Relaxed structures: GeO2

The crystal structure of GeO2 at 6 GPa was changed from P6222 to P3121, P41212 or fluorite. The composition was held, and the atoms and the lattice relaxed at 6 GPa within each structure's symmetry.

GeO2 (P6222), at 6 GPa, relaxed in LDA (Quantum ESPRESSO) (doubtful):
{"group": "P6_222", "cell": {"a": 5.119, "c": 5.924}, "sites": [["Ge", "3c", 0, 0.5, "2/3"], ["O", "6j", 0.1887, 0.3773, 0.5]]}

GeO2 (P3121), at 6 GPa, relaxed in LDA (Quantum ESPRESSO) (doubtful):
{"group": "P3_121", "cell": {"a": 4.633, "c": 5.507}, "sites": [["Ge", "3a", 0, 0.4304, "2/3"], ["O", "6c", 0.0431, 0.6717, 0.4117]]}

GeO2 (P41212), at 6 GPa, relaxed in LDA (Quantum ESPRESSO):
{"group": "P4_12_12", "cell": {"a": 4.282, "c": 7.042}, "sites": [["Ge", "4a", 0.1313, 0.8687, 0.25], ["O", "8b", 0.241, 0.7438, 0.4782]]}

GeO2 (Fm-3m), at 6 GPa, relaxed in LDA (Quantum ESPRESSO):
{"group": "Fm-3m", "cell": {"a": 4.688}, "sites": [["Ge", "4a", 0, 0, 0], ["O", "8c", 0.25, 0.25, 0.25]]}
